Relaxed structures: LaTaO4

The amount of Sn in LaTaO4 was varied, by putting it in place of one Ta atom in cells of 48 and 24 atoms. In each cell the atoms and the lattice relaxed.

LaTaO4 (P21/c), relaxed in HISS:
{"group": "P2_1/c", "cell": {"a": 7.658, "b": 5.555, "c": 7.782, "beta": 101.31}, "sites": [["La", "4e", 0.1542, 0.2271, 0.4021], ["O", "4e", 0.1199, 0.5185, 0.1691], ["O", "4e", 0.1665, 0.51, 0.6368], ["O", "4e", 0.3311, 0.6661, 0.9477], ["O", "4e", 0.448, 0.082, 0.7891], ["Ta", "4e", 0.3333, 0.7347, 0.1977]]}

Sn substituting for Ta in LaTaO4 (P21/c), 12.5% Sn, spin-polarized, relaxed in r2SCAN:
48
Lattice="-7.7044 5.5402 -0.0228 7.7296 5.5751 0.0333 1.5659 5.5538 -7.6688" pbc="T T T"
O -1.053 9.231 -7.272
O 6.663 9.277 -7.236
La 0.246 7.057 -6.926
La 0.267 12.638 -6.915
O -5.075 11.173 -6.631
O 2.631 11.185 -6.638
O 2.228 8.268 -6.358
O 2.255 13.822 -6.366
Ta 3.848 7.061 -6.134
O 5.539 11.591 -6.079
Ta 3.851 12.582 -6.099
O -2.203 11.568 -6.021
O -3.14 8.787 -5.471
O 4.581 8.818 -5.402
Ta -1.458 9.781 -5.376
Ta 6.253 9.833 -5.339
O 0.134 5.455 -5.124
O 0.137 10.999 -5.134
O -0.27 8.364 -4.886
O 7.438 8.401 -4.865
La 2.138 4.322 -4.592
La 2.147 9.878 -4.584
O 3.479 11.988 -4.276
O 3.421 6.491 -4.211
O -1.85 4.631 -3.433
O -1.843 10.159 -3.441
La -0.555 6.833 -3.073
La -0.713 12.371 -3.136
O -5.903 8.223 -2.844
O 1.855 8.312 -2.778
O 1.441 5.648 -2.526
O 1.394 11.391 -2.529
Sn -4.539 6.802 -2.276
Ta 3.03 6.875 -2.284
O -2.847 7.835 -2.206
O 4.731 7.853 -2.198
O -3.983 4.958 -1.621
O 3.779 5.068 -1.616
Ta -2.247 4.061 -1.535
Ta -2.249 9.624 -1.52
O -0.653 2.854 -1.315
O -0.593 8.446 -1.266
O -1.084 5.494 -1.04
O 6.647 5.52 -1.037
La 1.33 4.036 -0.729
La 1.358 9.606 -0.713
O 2.645 7.423 -0.401
O -5.023 7.468 -0.348

Sn substituting for Ta in LaTaO4 (P21/c), 12.5% Sn, spin-polarized, relaxed in PBEsol:
48
Lattice="-7.6399 5.5377 -0.0494 7.6319 5.5266 0.0534 1.5096 5.5282 -7.6487" pbc="T T T"
O -1.098 9.181 -7.249
O 6.53 9.208 -7.197
La 0.183 7.029 -6.906
La 0.174 12.582 -6.917
O -5.098 11.132 -6.647
O 2.53 11.123 -6.627
O 2.145 8.217 -6.351
O 2.15 13.745 -6.357
Ta 3.748 7.014 -6.123
O -2.217 11.53 -6.083
O 5.44 11.536 -6.075
Ta 3.74 12.526 -6.106
O -3.176 8.774 -5.438
O 4.455 8.776 -5.354
Ta -1.5 9.773 -5.356
Ta 6.129 9.774 -5.306
O 0.093 5.458 -5.095
O 0.093 10.992 -5.127
O -0.291 8.358 -4.87
O 7.324 8.352 -4.831
La 2.065 4.265 -4.553
La 2.058 9.806 -4.571
O 3.381 11.904 -4.282
O 3.37 6.415 -4.205
O -1.87 4.652 -3.425
O -1.863 10.168 -3.434
La -0.567 6.807 -3.067
La -0.557 12.323 -3.079
O 1.789 8.234 -2.78
O -5.893 8.283 -2.849
O 1.369 11.105 -2.553
O 1.401 5.614 -2.531
Sn -4.604 6.802 -2.328
Ta 2.996 6.824 -2.296
O -2.855 7.812 -2.244
O 4.682 7.817 -2.221
O -3.935 4.994 -1.553
O 3.714 5.052 -1.558
Ta -2.246 4.054 -1.535
Ta -2.26 9.591 -1.534
O -0.654 2.83 -1.275
O -0.63 8.391 -1.263
O -1.042 5.469 -1.047
O 6.59 5.473 -1
La 1.312 4.02 -0.757
La 1.328 9.562 -0.735
O 2.614 7.402 -0.4
O -5.006 7.471 -0.377

Sn substituting for Ta in LaTaO4 (P21/c), 12.5% Sn, spin-polarized, relaxed in r2SCAN+rVV10:
48
Lattice="-7.658 5.529 -0.019 7.6791 5.5584 0.0304 1.5574 5.5388 -7.6532" pbc="T T T"
O -1.053 9.207 -7.256
O 6.614 9.251 -7.223
La 0.236 7.035 -6.918
La 0.25 12.6 -6.907
O -5.055 11.147 -6.611
O 2.604 11.155 -6.622
O 2.232 13.786 -6.356
O 2.209 8.248 -6.348
Ta 3.819 7.044 -6.118
O 5.514 11.571 -6.078
Ta 3.819 12.551 -6.086
O -2.176 11.551 -6.014
O -3.133 8.776 -5.448
O 4.542 8.802 -5.382
Ta -1.446 9.761 -5.37
Ta 6.217 9.811 -5.337
O 0.139 5.449 -5.108
O 0.142 10.979 -5.116
O -0.254 8.351 -4.876
O 7.405 8.386 -4.858
La 2.129 4.298 -4.575
La 2.137 9.844 -4.566
O 3.464 11.952 -4.264
O 3.409 6.467 -4.202
O -1.844 4.625 -3.425
O -1.842 10.138 -3.433
La -0.553 6.822 -3.073
La -0.714 12.348 -3.137
O -5.886 8.19 -2.836
O 1.825 8.281 -2.772
O 1.425 5.624 -2.527
O 1.376 11.352 -2.526
Sn -4.513 6.781 -2.267
Ta 3.005 6.851 -2.277
O -2.825 7.81 -2.205
O 4.706 7.826 -2.201
O -3.97 4.937 -1.61
O 3.741 5.046 -1.604
Ta -2.227 4.051 -1.538
Ta -2.231 9.6 -1.522
O -0.644 2.844 -1.308
O -0.589 8.423 -1.258
O -1.065 5.479 -1.038
O 6.616 5.503 -1.038
La 1.332 4.028 -0.723
La 1.352 9.589 -0.705
O 2.633 7.408 -0.399
O -4.987 7.45 -0.345

Sn substituting for Ta in LaTaO4 (P21/c), 12.5% Sn, spin-polarized, relaxed in HSE06:
48
Lattice="-7.7398 5.5343 -0.0469 7.7396 5.5335 0.0538 1.5355 5.529 -7.6554" pbc="T T T"
O -1.098 9.187 -7.261
O 6.645 9.219 -7.207
La 0.21 7.041 -6.904
La 0.223 12.603 -6.898
O -5.116 11.12 -6.647
O 2.613 11.113 -6.634
O 2.224 13.748 -6.353
O 2.208 8.217 -6.346
Ta 3.833 7.016 -6.13
O 5.511 11.526 -6.066
Ta 3.824 12.512 -6.093
O -2.261 11.519 -6.033
O -3.18 8.748 -5.471
O 4.563 8.763 -5.385
Ta -1.514 9.754 -5.342
Ta 6.218 9.788 -5.289
O 0.102 5.444 -5.119
O 0.089 10.966 -5.136
O -0.317 8.34 -4.873
O 7.412 8.361 -4.842
La 2.094 4.303 -4.601
La 2.092 9.836 -4.597
O 3.447 11.908 -4.275
O 3.391 6.439 -4.207
O -1.87 4.63 -3.43
O -1.875 10.148 -3.442
La -0.558 6.805 -3.053
La -0.73 12.337 -3.12
O -5.974 8.136 -2.875
O 1.851 8.269 -2.779
O 1.433 5.603 -2.517
O 1.373 11.364 -2.525
Sn -4.546 6.778 -2.298
Ta 3.028 6.833 -2.289
O -2.873 7.823 -2.233
O 4.72 7.813 -2.194
O -4.009 4.95 -1.625
O 3.777 5.038 -1.608
Ta -2.278 4.05 -1.507
Ta -2.286 9.596 -1.499
O -0.678 2.863 -1.308
O -0.621 8.429 -1.272
O -1.132 5.497 -1.04
O 6.629 5.506 -1.015
La 1.325 3.995 -0.731
La 1.35 9.544 -0.716
O 2.629 7.387 -0.404
O -5.052 7.456 -0.375

Sn substituting for Ta in LaTaO4 (P21/c), 12.5% Sn, spin-polarized, relaxed in HISS:
48
Lattice="-7.6282 5.5011 -0.0179 7.7344 5.6487 0.0208 1.6076 5.5876 -7.6258" pbc="T T T"
O -0.928 9.227 -7.238
O 6.712 9.315 -7.193
La 0.356 7.079 -6.894
La 0.413 12.669 -6.854
O -4.966 11.254 -6.633
O 2.671 11.308 -6.577
O 2.288 8.361 -6.317
O 2.349 13.927 -6.325
Ta 3.903 7.16 -6.126
Ta 3.927 12.685 -6.058
O -2.127 11.564 -5.993
O 5.56 11.634 -6.025
O -3.052 8.799 -5.469
O 4.64 8.884 -5.39
Ta -1.362 9.773 -5.368
Ta 6.323 9.881 -5.319
O 0.166 5.435 -5.126
O 0.199 10.979 -5.107
O -0.24 8.331 -4.871
O 7.458 8.44 -4.798
La 2.242 4.471 -4.629
La 2.257 9.966 -4.524
O 3.463 6.576 -4.202
O 3.534 12.102 -4.24
O -1.809 4.629 -3.414
O -1.768 10.116 -3.428
La -0.565 6.822 -3.071
La -0.651 12.299 -3.117
O -5.621 8.41 -2.798
O 1.95 8.392 -2.766
O 1.48 5.747 -2.528
O 1.478 11.427 -2.518
Ta 3.06 6.939 -2.268
Sn -4.501 6.736 -2.233
O -2.84 7.82 -2.17
O 4.779 7.898 -2.163
O -3.894 4.936 -1.594
O 3.787 5.106 -1.631
Ta -2.183 4.024 -1.539
Ta -2.198 9.588 -1.515
O -0.578 2.84 -1.364
O -0.557 8.423 -1.282
O -1.017 5.452 -1.024
O 6.624 5.52 -1.029
La 1.37 9.674 -0.766
La 1.304 4.147 -0.693
O -4.969 7.483 -0.365
O 2.667 7.452 -0.401

Sn substituting for Ta in LaTaO4 (P21/c), 25% Sn, spin-polarized, relaxed in r2SCAN:
24
Lattice="0.006 -5.581 -0.0062 -7.6919 0.0084 -0.0421 1.5344 -0.0103 -7.6898" pbc="T T T"
O -1.079 -1.86 -7.292
La 0.182 -4.066 -6.974
O -5.106 -5.512 -6.692
O -5.511 -2.89 -6.423
Ta -3.908 -4.093 -6.172
O -2.217 -5.104 -6.129
O -3.176 -2.309 -5.471
Ta -1.495 -1.315 -5.408
O 0.092 -0.094 -5.159
O -0.314 -2.735 -4.918
La -5.608 -1.271 -4.623
O -4.271 -4.708 -4.331
O -1.862 -0.923 -3.458
La -0.573 -4.302 -3.106
O -5.9 -2.808 -2.851
O -6.294 -5.487 -2.606
Sn -4.62 -4.3 -2.329
O -2.881 -3.285 -2.217
Ta -2.259 -1.48 -1.564
O -3.938 -0.539 -1.604
O -0.625 -2.695 -1.289
O -1.061 -0.062 -1.062
La -6.342 -1.497 -0.792
O -5.054 -3.657 -0.387

Sn substituting for Ta in LaTaO4 (P21/c), 25% Sn, spin-polarized, relaxed in PBEsol:
24
Lattice="0.0126 -5.5352 -0.0051 -7.6522 0.0175 -0.0689 1.4996 -0.0106 -7.663" pbc="T T T"
O -1.101 -1.86 -7.263
La 0.164 -4.026 -6.943
O -5.109 -5.464 -6.704
O -5.505 -2.849 -6.435
Ta -3.903 -4.051 -6.186
O -2.204 -5.055 -6.145
O -3.195 -2.28 -5.437
Ta -1.515 -1.287 -5.385
O 0.075 -0.067 -5.132
O -0.314 -2.702 -4.897
La -5.611 -1.258 -4.642
O -4.262 -4.696 -4.351
O -1.87 -0.881 -3.443
La -0.547 -4.259 -3.086
O -5.901 -2.786 -2.875
O -6.264 -5.469 -2.631
Sn -4.595 -4.26 -2.35
O -2.838 -3.263 -2.251
Ta -2.252 -1.47 -1.556
O -3.94 -0.543 -1.577
O -0.623 -2.682 -1.269
O -1.045 -0.054 -1.057
La -6.315 -1.486 -0.821
O -5.01 -3.59 -0.409

Sn substituting for Ta in LaTaO4 (P21/c), 25% Sn, spin-polarized, relaxed in r2SCAN+rVV10:
24
Lattice="0.0076 -5.5699 -0.0088 -7.6407 0.0106 -0.0319 1.5343 -0.0143 -7.6787" pbc="T T T"
O -1.068 -1.861 -7.281
La 0.18 -4.064 -6.978
O -5.079 -5.502 -6.667
O -5.472 -2.883 -6.41
O -2.185 -5.086 -6.135
Ta -3.884 -4.087 -6.145
O -3.159 -2.297 -5.449
Ta -1.473 -1.313 -5.418
O 0.099 -0.087 -5.147
O -0.29 -2.723 -4.912
La -5.564 -1.276 -4.598
O -4.223 -4.704 -4.313
O -1.851 -0.918 -3.452
La -0.564 -4.287 -3.11
O -5.867 -2.81 -2.835
O -6.253 -5.488 -2.601
Sn -4.586 -4.298 -2.318
O -2.851 -3.288 -2.204
Ta -2.229 -1.476 -1.58
O -3.916 -0.545 -1.587
O -0.609 -2.69 -1.287
O -1.037 -0.063 -1.059
La -6.286 -1.483 -0.77
O -5.019 -3.654 -0.379

Sn substituting for Ta in LaTaO4 (P21/c), 25% Sn, spin-polarized, relaxed in HSE06:
24
Lattice="-0.07 -5.5962 -0.0027 -7.7422 -0.0964 -0.0129 1.5733 0.0154 -7.6504" pbc="T T T"
O -1.038 -1.946 -7.242
La 0.276 -4.061 -6.895
O -5.217 -5.485 -6.648
O -5.548 -2.851 -6.354
Ta -3.931 -4.093 -6.13
O -2.329 -5.208 -6.033
O -3.173 -2.356 -5.45
Ta -1.469 -1.388 -5.406
O 0.097 -0.167 -5.149
O -0.352 -2.837 -4.844
La -5.542 -1.166 -4.632
O -4.36 -4.71 -4.274
O -1.885 -1.017 -3.425
La -0.822 -4.437 -3.122
O -5.779 -2.74 -2.799
O -6.447 -5.392 -2.545
Sn -4.669 -4.434 -2.23
O -2.951 -3.399 -2.142
Ta -2.279 -1.595 -1.563
O -4.028 -0.718 -1.641
O -0.626 -2.745 -1.356
O -1.139 -0.137 -1.024
La -6.507 -1.53 -0.73
O -5.15 -3.714 -0.358

Sn substituting for Ta in LaTaO4 (P21/c), 25% Sn, spin-polarized, relaxed in HISS:
24
Lattice="-0.075 -5.6012 -0.0008 -7.702 -0.1032 -0.0083 1.5697 0.0193 -7.6228" pbc="T T T"
O -1.03 -1.945 -7.216
La 0.269 -4.071 -6.871
O -5.195 -5.478 -6.615
O -5.517 -2.857 -6.323
Ta -3.912 -4.089 -6.104
O -2.32 -5.213 -6.006
O -3.156 -2.357 -5.439
Ta -1.456 -1.388 -5.376
O 0.097 -0.172 -5.127
O -0.352 -2.837 -4.825
La -5.493 -1.162 -4.606
O -4.332 -4.7 -4.248
O -1.881 -1.028 -3.415
La -0.831 -4.446 -3.111
O -5.734 -2.743 -2.785
O -6.41 -5.409 -2.533
Sn -4.65 -4.453 -2.215
O -2.956 -3.4 -2.123
O -3.999 -0.711 -1.637
Ta -2.271 -1.609 -1.547
O -0.626 -2.749 -1.357
O -1.129 -0.151 -1.023
La -6.474 -1.521 -0.722
O -5.131 -3.733 -0.359
